Crystal record: Sc5FeSb9 (P4/n)

The starting structure is that of Zr5NiSb9 (P4/n), with Ni replaced by Fe, and Zr replaced by Sc.

Method
VASP relaxed the atoms and the lattice in PBE, with PBE PAW potentials (Sc_sv, Fe_pv, Sb), a 520 eV cutoff, Gaussian smearing of 0.1 eV and 3×3×3 k-points along the computed cell's own vectors. The spins are collinear and spin–orbit coupling is left out, so no moment has an orbital part. An atom's moment is the part within a sphere round it, so the atoms' moments needn't add up to the cell's. In a test, such moments on V to Ni lay typically 0.2 to 0.4 μB from measured ordered moments. In a test, a search of spin orders like the one below ended with antiparallel spins for three in four known antiferromagnets, and with parallel ones for seven in eight ferromagnets.

Computing times, on virtual CPUs of a shared server
Method | k-points | Work | Runs | Total CPU time
PBE (VASP) | 3×3×3 | 1 cell of 30 atoms, relaxed | 6 | 3.6 h
A total includes any relaxation, mostly from another method's geometry, and further runs for band edges, spin states, other properties or references, whose cells and meshes can differ.

A machine-learned potential finds that the relaxed structure, once disturbed, distorts and gains about 36 meV per atom or more. The PBE formation energy is against the pure elements, each relaxed by the same method, and has no fitted corrections. In a test on known compounds, such values lay typically 0.05 eV per atom from measured enthalpies, and over 0.18 in one case of ten. It doesn't show whether the crystal is stable against other compounds.

Structure
The crystal is tetragonal (P4/n). Its 30-atom cell in JSON:
{"lattice_angstrom": [[8.964, 0.0, 0.0], [0.0, 8.964, 0.0], [0.0, 0.0, 8.9338]], "species": ["Sc", "Sc", "Sc", "Sc", "Sc", "Sc", "Sc", "Sc", "Sc", "Sc", "Fe", "Fe", "Sb", "Sb", "Sb", "Sb", "Sb", "Sb", "Sb", "Sb", "Sb", "Sb", "Sb", "Sb", "Sb", "Sb", "Sb", "Sb", "Sb", "Sb"], "fractional": [[0.5, 0.0, 0.2592], [0.0, 0.5, 0.7408], [0.296, 0.6029, 0.2672], [0.704, 0.3971, 0.2672], [0.796, 0.1029, 0.7328], [0.204, 0.8971, 0.7328], [0.3971, 0.296, 0.7328], [0.6029, 0.704, 0.7328], [0.8971, 0.796, 0.2672], [0.1029, 0.204, 0.2672], [0.5, 0.5, 0.0], [0.0, 0.0, 0.0], [0.7731, 0.5867, 0.9981], [0.2269, 0.4133, 0.9981], [0.2731, 0.0867, 0.0019], [0.7269, 0.9133, 0.0019], [0.4133, 0.7731, 0.0019], [0.5867, 0.2269, 0.0019], [0.9133, 0.2731, 0.9981], [0.0867, 0.7269, 0.9981], [0.0, 0.5, 0.392], [0.5, 0.0, 0.608], [0.1979, 0.9024, 0.3831], [0.8021, 0.0976, 0.3831], [0.6979, 0.4024, 0.6169], [0.3021, 0.5976, 0.6169], [0.0976, 0.1979, 0.6169], [0.9024, 0.8021, 0.6169], [0.5976, 0.6979, 0.3831], [0.4024, 0.3021, 0.3831]]}

Spin moments in μB, in the same order of atoms:
PBE: 0.00 0.00 −0.03 −0.03 0.03 0.03 −0.03 −0.03 0.03 0.03 2.13 −2.13 −0.01 −0.01 0.01 0.01 −0.01 −0.01 0.01 0.01 0.00 0.00 0.00 0.00 0.00 0.00 0.00 0.00 0.00 0.00

Results
Net spin moment of the 30-atom cell: PBE gives 0.00 μB
Formation energy: PBE gives −0.492 eV/atom
Volume: PBE gives 23.93 Å³ per atom

In PBE the state given has antiparallel spins that cancel, and no gap or one of under 0.1 eV. Its spins started with sizes of 3 μB on Fe. The crystal was first relaxed from a start with parallel spins, and one other pattern of signs was then tried at that geometry. That lay 5 meV per atom of Fe below the first state, so it was relaxed in its turn and is the one given. The first had parallel spins, with a net moment of 4.70 μB for this cell. So small a difference leaves the true order open. The relaxation kept the symmetry of the atoms and their starting spins. Any distortions of under 0.02 Å were then averaged out.